Relaxed structures: Sc5Ge3

In Sc5Ge3, one Sc atom in 20 (8-fold site) was replaced by Ti, Zr or Hf. All runs used one cell of 32 atoms, in which the atoms and the lattice relaxed.

Ti substituting for Sc (8-fold site) in Sc5Ge3 (P63/mcm), 1 in 20, relaxed in r2SCAN:
{"group": "P312", "cell": {"a": 7.92, "c": 11.712}, "sites": [["Ge", "6l", 0.0035, 0.3953, 0.8799], ["Ge", "6l", 0.3935, 0.0002, 0.3738], ["Sc", "1d", "1/3", "2/3", 0.5], ["Sc", "1e", "2/3", "1/3", 0], ["Sc", "1f", "2/3", "1/3", 0.5], ["Sc", "2h", "1/3", "2/3", 0.2463], ["Sc", "2i", "2/3", "1/3", 0.2477], ["Sc", "6l", 0.0005, 0.2411, 0.6259], ["Sc", "6l", 0.0011, 0.2433, 0.123], ["Ti", "1c", "1/3", "2/3", 0]]}

Ti substituting for Sc (8-fold site) in Sc5Ge3 (P63/mcm), 1 in 20, relaxed in PBEsol:
{"group": "P312", "cell": {"a": 7.861, "c": 11.549}, "sites": [["Ge", "6l", 0.004, 0.3971, 0.8801], ["Ge", "6l", 0.3946, 0.0002, 0.3738], ["Sc", "1d", "1/3", "2/3", 0.5], ["Sc", "1e", "2/3", "1/3", 0], ["Sc", "1f", "2/3", "1/3", 0.5], ["Sc", "2h", "1/3", "2/3", 0.2467], ["Sc", "2i", "2/3", "1/3", 0.2478], ["Sc", "6l", 0.0005, 0.2406, 0.6257], ["Sc", "6l", 0.0006, 0.2421, 0.1234], ["Ti", "1c", "1/3", "2/3", 0]]}

Zr substituting for Sc (8-fold site) in Sc5Ge3 (P63/mcm), 1 in 20, relaxed in r2SCAN:
{"group": "P312", "cell": {"a": 7.943, "c": 11.789}, "sites": [["Ge", "6l", 0.3925, 0.0009, 0.8753], ["Ge", "6l", 0.3932, 0.0002, 0.3748], ["Sc", "1d", "1/3", "2/3", 0.5], ["Sc", "1e", "2/3", "1/3", 0], ["Sc", "1f", "2/3", "1/3", 0.5], ["Sc", "2h", "1/3", "2/3", 0.2502], ["Sc", "2i", "2/3", "1/3", 0.2491], ["Sc", "6l", 0, 0.2409, 0.6252], ["Sc", "6l", 0.0016, 0.2432, 0.1245], ["Zr", "1c", "1/3", "2/3", 0]]}

Zr substituting for Sc (8-fold site) in Sc5Ge3 (P63/mcm), 1 in 20, relaxed in PBEsol:
{"group": "P312", "cell": {"a": 7.884, "c": 11.625}, "sites": [["Ge", "6l", 0.3937, 0.0007, 0.8751], ["Ge", "6l", 0.3944, 0.0002, 0.3749], ["Sc", "1d", "1/3", "2/3", 0.5], ["Sc", "1e", "2/3", "1/3", 0], ["Sc", "1f", "2/3", "1/3", 0.5], ["Sc", "2h", "1/3", "2/3", 0.2505], ["Sc", "2i", "2/3", "1/3", 0.2493], ["Sc", "6l", 0, 0.2405, 0.6251], ["Sc", "6l", 0.0014, 0.2424, 0.1247], ["Zr", "1c", "1/3", "2/3", 0]]}

Hf substituting for Sc (8-fold site) in Sc5Ge3 (P63/mcm), 1 in 20, relaxed in r2SCAN:
{"group": "P312", "cell": {"a": 7.935, "c": 11.774}, "sites": [["Ge", "6l", 0.0007, 0.3929, 0.8766], ["Ge", "6l", 0.3932, 0.0003, 0.3746], ["Hf", "1c", "1/3", "2/3", 0], ["Sc", "1d", "1/3", "2/3", 0.5], ["Sc", "1e", "2/3", "1/3", 0], ["Sc", "1f", "2/3", "1/3", 0.5], ["Sc", "2h", "1/3", "2/3", 0.2502], ["Sc", "2i", "2/3", "1/3", 0.2487], ["Sc", "6l", 0.0002, 0.241, 0.6253], ["Sc", "6l", 0.0013, 0.2429, 0.1242]]}

Hf substituting for Sc (8-fold site) in Sc5Ge3 (P63/mcm), 1 in 20, relaxed in PBEsol:
{"group": "P312", "cell": {"a": 7.878, "c": 11.614}, "sites": [["Ge", "6l", 0.0006, 0.3941, 0.8763], ["Ge", "6l", 0.3944, 0.0003, 0.3747], ["Hf", "1c", "1/3", "2/3", 0], ["Sc", "1d", "1/3", "2/3", 0.5], ["Sc", "1e", "2/3", "1/3", 0], ["Sc", "1f", "2/3", "1/3", 0.5], ["Sc", "2h", "1/3", "2/3", 0.2505], ["Sc", "2i", "2/3", "1/3", 0.2489], ["Sc", "6l", 0.0001, 0.2405, 0.6252], ["Sc", "6l", 0.0011, 0.2421, 0.1245]]}

Hf substituting for Sc (8-fold site) in Sc5Ge3 (P63/mcm), 1 in 20, relaxed in r2SCAN+SOC:
{"group": "P312", "cell": {"a": 7.935, "c": 11.772}, "sites": [["Ge", "6l", 0.0007, 0.3929, 0.8767], ["Ge", "6l", 0.3932, 0.0003, 0.3746], ["Hf", "1c", "1/3", "2/3", 0], ["Sc", "1d", "1/3", "2/3", 0.5], ["Sc", "1e", "2/3", "1/3", 0], ["Sc", "1f", "2/3", "1/3", 0.5], ["Sc", "2h", "1/3", "2/3", 0.2501], ["Sc", "2i", "2/3", "1/3", 0.2487], ["Sc", "6l", 0.0002, 0.2411, 0.6253], ["Sc", "6l", 0.0013, 0.243, 0.1242]]}
